Relaxed structures: Al2MnWO8

One point defect at a time was put into Al2MnWO8: O vacancy (next to 1 Al, 1 Mn and 1 W); Mn-on-Al antisite; Al-on-W antisite. The perfect cell has 48 atoms. Its lattice was held, and the atoms relaxed.

A neutral O vacancy (next to 1 Al, 1 Mn and 1 W) in Al2MnWO8 (Cmmm), 48-atom cell, spin-polarized, relaxed in r2SCAN:
47
Lattice="-6.2151 0 -5.7276 6.2151 0 -5.7276 0 -6.4727 -5.7276" pbc="T T T"
O 0.004 -5.193 -15.731
O 0.005 -5.187 -12.922
Al 0.024 -3.211 -12.827
O 1.881 -6.412 -11.468
O 4.335 -6.412 -11.468
O -1.228 -3.233 -11.482
Mn 0.019 -6.458 -11.447
Mn 6.196 -6.458 -11.447
Mn 3.108 -3.354 -11.449
O 1.241 -3.217 -11.434
Al 3.108 -6.468 -10.067
Al -3.108 -6.233 -10.081
Al -0.005 -3.225 -10.09
O -0.004 -5.193 -10.003
O -3.108 -4.453 -10.032
O -3.108 -1.918 -10.015
O -0.052 -1.251 -10.035
O 3.108 -4.453 -9.922
O 1.916 -0.079 -8.669
O -5.053 -3.202 -8.6
W -3.108 -3.204 -8.605
O -1.162 -3.202 -8.6
O 1.265 -3.168 -8.627
O 4.95 -3.168 -8.627
O -1.913 -0.011 -8.577
W -0.006 -0.007 -8.592
W 3.108 -3.42 -8.306
O -3.108 -4.602 -7.376
O -0.005 -5.187 -7.195
O -3.108 -1.997 -7.169
O 3.108 -1.903 -7.174
O 0.015 -1.251 -7.161
Al 3.108 -0.01 -7.16
Al -0.024 -3.211 -7.099
Al -3.108 -0.151 -7.084
O 3.108 -4.684 -7.034
O 1.228 -3.233 -5.755
Mn 3.108 -3.198 -5.754
O -1.241 -3.217 -5.706
O -4.333 -0.085 -5.683
O -1.882 -0.085 -5.683
Al 0.005 -3.225 -4.362
O 0.052 -1.251 -4.307
O -1.916 -0.079 -2.941
W 0.006 -0.007 -2.865
O 1.913 -0.011 -2.849
O -0.015 -1.251 -1.433

A neutral O vacancy (next to 1 Al, 1 Mn and 1 W) in Al2MnWO8 (Cmmm), 48-atom cell, spin-polarized, relaxed in PBEsol:
47
Lattice="-6.2222 0 -5.7059 6.2222 0 -5.7059 0 -6.4904 -5.7059" pbc="T T T"
O 0.006 -5.206 -15.673
O 0.005 -5.199 -12.871
Al 0.022 -3.222 -12.783
Mn 0.018 -6.474 -11.403
Mn 6.204 -6.474 -11.403
O 1.875 -6.426 -11.424
O 4.347 -6.426 -11.424
Mn 3.111 -3.372 -11.408
O -1.237 -3.243 -11.439
O 1.25 -3.23 -11.392
Al 3.111 -6.476 -10.028
Al -3.111 -6.256 -10.042
O -0.006 -5.206 -9.968
O -3.111 -4.465 -10.004
Al -0.003 -3.236 -10.049
O -3.111 -1.926 -9.993
O -0.05 -1.255 -10.002
O 3.111 -4.464 -9.891
O -5.057 -3.209 -8.57
W -3.111 -3.208 -8.578
O -1.165 -3.209 -8.57
O 1.265 -3.175 -8.592
O 4.957 -3.175 -8.592
O 1.919 -0.079 -8.631
W -0.006 -0.01 -8.559
O -1.916 -0.014 -8.545
W 3.111 -3.42 -8.271
O -3.111 -4.61 -7.341
O -0.005 -5.199 -7.165
Al -0.022 -3.222 -7.077
O -3.111 -2.008 -7.13
O 3.111 -1.905 -7.127
O 0.015 -1.256 -7.128
Al -3.111 -0.152 -7.06
Al 3.111 -0.006 -7.13
O 3.111 -4.698 -7
O -1.25 -3.23 -5.686
O 1.237 -3.243 -5.733
Mn 3.111 -3.21 -5.742
O -4.346 -0.084 -5.663
O -1.877 -0.084 -5.663
Al 0.003 -3.236 -4.343
O 0.05 -1.255 -4.296
O -1.919 -0.079 -2.926
W 0.006 -0.01 -2.853
O 1.916 -0.014 -2.839
O -0.015 -1.256 -1.422

A neutral O vacancy (next to 1 Al, 1 Mn and 1 W) in Al2MnWO8 (Cmmm), 48-atom cell, spin-polarized, relaxed in r2SCAN+rVV10:
47
Lattice="-6.2034 0 -5.7215 6.2034 0 -5.7215 0 -6.4463 -5.7215" pbc="T T T"
O 0.005 -5.167 -15.714
O 0.005 -5.161 -12.909
Al 0.024 -3.199 -12.814
O 1.875 -6.382 -11.457
O 4.328 -6.382 -11.457
O -1.228 -3.222 -11.471
Mn 0.02 -6.43 -11.435
Mn 6.184 -6.43 -11.435
Mn 3.102 -3.338 -11.435
O 1.24 -3.204 -11.422
Al 3.102 -6.436 -10.057
Al -3.102 -6.218 -10.07
Al -0.006 -3.212 -10.08
O -0.005 -5.167 -9.992
O -3.102 -4.44 -10.023
O -3.102 -1.906 -10.008
O -0.056 -1.248 -10.027
O 3.102 -4.44 -9.912
O 1.912 -0.083 -8.66
O -5.043 -3.188 -8.591
W -3.102 -3.19 -8.598
O -1.16 -3.188 -8.591
O 1.263 -3.151 -8.62
O 4.94 -3.151 -8.62
O -1.91 -0.011 -8.567
W -0.007 -0.01 -8.583
W 3.102 -3.405 -8.298
O -3.102 -4.584 -7.366
O -0.005 -5.161 -7.187
O -3.102 -1.988 -7.158
O 3.102 -1.892 -7.161
O 0.016 -1.249 -7.15
Al 3.102 -0.009 -7.151
Al -0.024 -3.199 -7.092
Al -3.102 -0.149 -7.075
O 3.102 -4.669 -7.025
O -1.24 -3.204 -5.7
O 1.228 -3.222 -5.749
Mn 3.102 -3.185 -5.749
O -4.327 -0.088 -5.676
O -1.876 -0.088 -5.676
Al 0.006 -3.212 -4.359
O 0.056 -1.248 -4.305
O -1.912 -0.083 -2.938
W 0.007 -0.01 -2.862
O 1.91 -0.011 -2.845
O -0.016 -1.249 -1.429

A neutral Mn-on-Al antisite in Al2MnWO8 (Cmmm), 48-atom cell, spin-polarized, relaxed in r2SCAN:
{"group": "Fmm2", "cell": {"a": 12.43, "b": 12.945, "c": 11.455}, "sites": [["Al", "4a", 0, 0, 0.1281], ["Al", "4a", 0, 0, 0.6295], ["Al", "4a", 0, 0, 0.8709], ["Al", "8b", 0.25, 0.25, 0.1293], ["Al", "8b", 0.25, 0.25, 0.3708], ["Mn", "4a", 0, 0, 0.3717], ["Mn", "8c", 0, 0.2462, 0.7515], ["Mn", "8d", 0.2481, 0, 0.7498], ["O", "8c", 0, 0.1501, 0.6223], ["O", "8c", 0, 0.1503, 0.8765], ["O", "8c", 0, 0.1505, 0.1233], ["O", "8c", 0, 0.1578, 0.3736], ["O", "8d", 0.0959, 0, 0.9998], ["O", "8d", 0.0969, 0, 0.5027], ["O", "8d", 0.099, 0, 0.75], ["O", "8d", 0.0997, 0, 0.248], ["O", "16e", 0.1509, 0.2485, 0.7499], ["O", "16e", 0.1542, 0.25, 0.5001], ["O", "16e", 0.2496, 0.0977, 0.3759], ["O", "16e", 0.2497, 0.0978, 0.1241], ["W", "8c", 0, 0.2496, 0.0027], ["W", "8d", 0.2485, 0, 0.9998]]}

A neutral Mn-on-Al antisite in Al2MnWO8 (Cmmm), 48-atom cell, spin-polarized, relaxed in PBEsol:
{"group": "Fmm2", "cell": {"a": 12.444, "b": 12.981, "c": 11.412}, "sites": [["Al", "4a", 0, 0, 0.1274], ["Al", "4a", 0, 0, 0.6286], ["Al", "4a", 0, 0, 0.871], ["Al", "8b", 0.25, 0.25, 0.1293], ["Al", "8b", 0.25, 0.25, 0.3707], ["Mn", "4a", 0, 0, 0.3697], ["Mn", "8c", 0, 0.2492, 0.25], ["Mn", "8d", 0.2467, 0, 0.7511], ["O", "8c", 0, 0.1485, 0.3759], ["O", "8c", 0, 0.1506, 0.1234], ["O", "8c", 0, 0.1508, 0.6246], ["O", "8c", 0, 0.1516, 0.8757], ["O", "8d", 0.0957, 0, 0.9998], ["O", "8d", 0.0959, 0, 0.4997], ["O", "8d", 0.0987, 0, 0.2496], ["O", "8d", 0.0994, 0, 0.7499], ["O", "16e", 0.1501, 0.2491, 0.25], ["O", "16e", 0.1539, 0.2496, 0.4998], ["O", "16e", 0.2495, 0.0982, 0.8758], ["O", "16e", 0.2496, 0.0981, 0.6249], ["W", "8c", 0, 0.2497, 0.0007], ["W", "8d", 0.2485, 0, 0.0003]]}

A neutral Mn-on-Al antisite in Al2MnWO8 (Cmmm), 48-atom cell, spin-polarized, relaxed in r2SCAN+rVV10:
{"group": "Fmm2", "cell": {"a": 12.407, "b": 12.893, "c": 11.443}, "sites": [["Al", "4a", 0, 0, 0.1282], ["Al", "4a", 0, 0, 0.6297], ["Al", "4a", 0, 0, 0.8709], ["Al", "8b", 0.25, 0.25, 0.1293], ["Al", "8b", 0.25, 0.25, 0.3707], ["Mn", "4a", 0, 0, 0.3717], ["Mn", "8c", 0, 0.2463, 0.7513], ["Mn", "8d", 0.2481, 0, 0.7498], ["O", "8c", 0, 0.1499, 0.6226], ["O", "8c", 0, 0.1502, 0.8764], ["O", "8c", 0, 0.1503, 0.1235], ["O", "8c", 0, 0.157, 0.3736], ["O", "8d", 0.0959, 0, 0.9998], ["O", "8d", 0.0968, 0, 0.5026], ["O", "8d", 0.0992, 0, 0.7501], ["O", "8d", 0.0998, 0, 0.2481], ["O", "16e", 0.1508, 0.2486, 0.7499], ["O", "16e", 0.1542, 0.2499, 0.5], ["O", "16e", 0.2496, 0.098, 0.3758], ["O", "16e", 0.2496, 0.098, 0.1243], ["W", "8c", 0, 0.2497, 0.0025], ["W", "8d", 0.2484, 0, 0.9998]]}

A neutral Al-on-W antisite in Al2MnWO8 (Cmmm), 48-atom cell, spin-polarized, relaxed in r2SCAN:
{"group": "Fmmm", "cell": {"a": 11.455, "b": 12.43, "c": 12.945}, "sites": [["Al", "4b", 0, 0, 0.5], ["Al", "16n", 0.1279, 0, 0.2535], ["Al", "16o", 0.1258, 0.2457, 0.5], ["Mn", "8f", 0.25, 0.25, 0.25], ["Mn", "8g", 0.2442, 0, 0.5], ["O", "8h", 0, 0.1496, 0.5], ["O", "8h", 0, 0.1553, 0], ["O", "16k", 0.25, 0.0998, 0.25], ["O", "16m", 0, 0.0964, 0.252], ["O", "16n", 0.1232, 0, 0.0991], ["O", "16n", 0.1273, 0, 0.4033], ["O", "16o", 0.2482, 0.1512, 0], ["O", "32p", 0.1246, 0.2497, 0.1524], ["W", "4a", 0, 0, 0], ["W", "8c", 0, 0.25, 0.25]]}

A neutral Al-on-W antisite in Al2MnWO8 (Cmmm), 48-atom cell, spin-polarized, relaxed in PBEsol:
{"group": "Fmmm", "cell": {"a": 11.412, "b": 12.444, "c": 12.981}, "sites": [["Al", "4b", 0, 0, 0.5], ["Al", "16n", 0.128, 0, 0.2531], ["Al", "16o", 0.1249, 0.2448, 0.5], ["Mn", "8f", 0.25, 0.25, 0.25], ["Mn", "8g", 0.2424, 0, 0.5], ["O", "8h", 0, 0.1491, 0.5], ["O", "8h", 0, 0.1553, 0], ["O", "16k", 0.25, 0.1009, 0.25], ["O", "16m", 0, 0.0964, 0.2525], ["O", "16n", 0.1237, 0, 0.0991], ["O", "16n", 0.1303, 0, 0.4041], ["O", "16o", 0.2471, 0.1496, 0], ["O", "32p", 0.1252, 0.2498, 0.1524], ["W", "4a", 0, 0, 0], ["W", "8c", 0, 0.25, 0.25]]}

A neutral Al-on-W antisite in Al2MnWO8 (Cmmm), 48-atom cell, spin-polarized, relaxed in r2SCAN+rVV10:
{"group": "Fmmm", "cell": {"a": 11.443, "b": 12.407, "c": 12.893}, "sites": [["Al", "4b", 0, 0, 0.5], ["Al", "16n", 0.128, 0, 0.2534], ["Al", "16o", 0.1258, 0.2456, 0.5], ["Mn", "8f", 0.25, 0.25, 0.25], ["Mn", "8g", 0.2442, 0, 0.5], ["O", "8h", 0, 0.1495, 0.5], ["O", "8h", 0, 0.1553, 0], ["O", "16k", 0.25, 0.1, 0.25], ["O", "16m", 0, 0.0965, 0.2519], ["O", "16n", 0.1234, 0, 0.0994], ["O", "16n", 0.1273, 0, 0.4031], ["O", "16o", 0.2481, 0.151, 0], ["O", "32p", 0.1248, 0.2497, 0.1521], ["W", "4a", 0, 0, 0], ["W", "8c", 0, 0.25, 0.25]]}
